Computed properties of PtSiC (F-43m)

This crystal was built from NiSiC (F-43m; itself made from NiSi2 by substitution) by replacing Ni by Pt.

How was it computed?
We optimised the atoms and lattice with plane-wave PBEsol in Quantum ESPRESSO, keeping the symmetry. For comparison we relaxed it with the machine-learned potential PET-OMat-S.

Computing times, on virtual CPUs of a shared server
Method | k-points | One run
PBEsol (Quantum ESPRESSO) | 14×14×14 | 58 s on 1 CPU
TPSS (VASP) | 14×14×14 | not given
PET-OMat-S | n/a | under 1 s on 1 CPU
One run is the wall time to compute the 3-atom cell from scratch, at fixed geometry with those k-points, plus any analysis of its bands, orbitals and charges, which differs between methods.

A machine-learned potential finds that this structure, once disturbed, distorts and gains at least 810 meV per atom. The density of states is a broadened average over interpolated bands, and can be 20% or more from the value at the Fermi level itself. The formation energy's elemental references include diamond-cubic C. The Fermi velocity is from interpolated bands, which at times puts it 10 to 20% too low.

Where are the atoms?
The crystal is cubic (F-43m). Its primitive cell in fractional coordinates:
a, b, c = 3.833, 3.833, 3.833 Å; α, β, γ = 60°, 60°, 60°
C 0.25 0.25 0.25
Si 0.75 0.75 0.75
Pt 0 0 0

What does the calculation predict?
Formation energy (eV/atom): PBEsol gives 0.883, PET-OMat-S gives 0.914
Volume per atom (Å³): PBEsol gives 13.27, PET-OMat-S gives 13.74
Density of states at E_F (states/eV per atom): PBEsol gives 0.44
Mean Fermi velocity (10⁵ m/s): PBEsol gives 5.6

It has no band gap in PBEsol.

What is known of its stability?
At 0 K, PET-OMat-S finds it unstable against strain. In PBEsol it is unstable against its elements.